Tetragonal Ni2PdCd4 from first principles

Ni2PdCd4 was derived from Pd3Au4 (Immm) by replacing Au by Cd, then replacing 66.7% of the Pd by Ni in an ordered pattern.

r2SCAN: meta-GGA DFT (VASP), gave the structure
PBEsol: plane-wave DFT (VASP), relaxed for itself
PET-OMat-S: machine-learned potential, relaxed for itself
SOGGA: plane-wave DFT (VASP), relaxed for itself

Computing times, on virtual CPUs of a shared AMD EPYC server
Method | k-points | One run
r2SCAN (VASP) | 12×12×12 | 3.7 min on 12 CPUs
PBEsol (VASP) | 12×12×12 | 2.6 min on 8 CPUs
SOGGA (VASP) | 12×12×12 | 2.5 min on 4 CPUs
PET-OMat-S | n/a | under 1 s on 1 CPU
One run is the wall time to compute the 7-atom cell from scratch, at fixed geometry with those k-points, plus any analysis of its bands, orbitals and charges, which differs between methods.

The cell's proportions changed by 40% as it relaxed. The properties listed below are for a state with no moment on Ni. SOGGA is a GGA for solids, which keeps the gradient expansion to second order. The density of states is a broadened average over interpolated bands, and can be 20% or more from the value at the Fermi level itself.

data_Ni2PdCd4
_symmetry_space_group_name_H-M 'I4/mmm'
_symmetry_Int_Tables_number 139
_cell_length_a 3.017
_cell_length_b 3.017
_cell_length_c 25.097
_cell_angle_alpha 90
_cell_angle_beta 90
_cell_angle_gamma 90
loop_
_atom_site_label
_atom_site_fract_x
_atom_site_fract_y
_atom_site_fract_z
Pd1 0 0 0
Ni1 0 0 0.1393
Cd1 0 0 0.2958
Cd2 0 0 0.4263

Method | Formation energy (eV/atom) | Volume per atom (Å³) | Bulk modulus (GPa) | Density of states within 0.4 eV of E_F (states/eV per atom)
r2SCAN | −0.075 | 16.32 | n/a | 0.42
PBEsol | −0.090 | 15.92 | n/a | 0.43
PET-OMat-S | −0.081 | 16.82 | 91 | n/a
SOGGA | −0.091 | 15.71 | n/a | 0.43

It has no band gap in r2SCAN.

At 0 K, PET-OMat-S finds it unstable, with imaginary vibration in a supercell of 28 atoms (down to 36i cm⁻¹).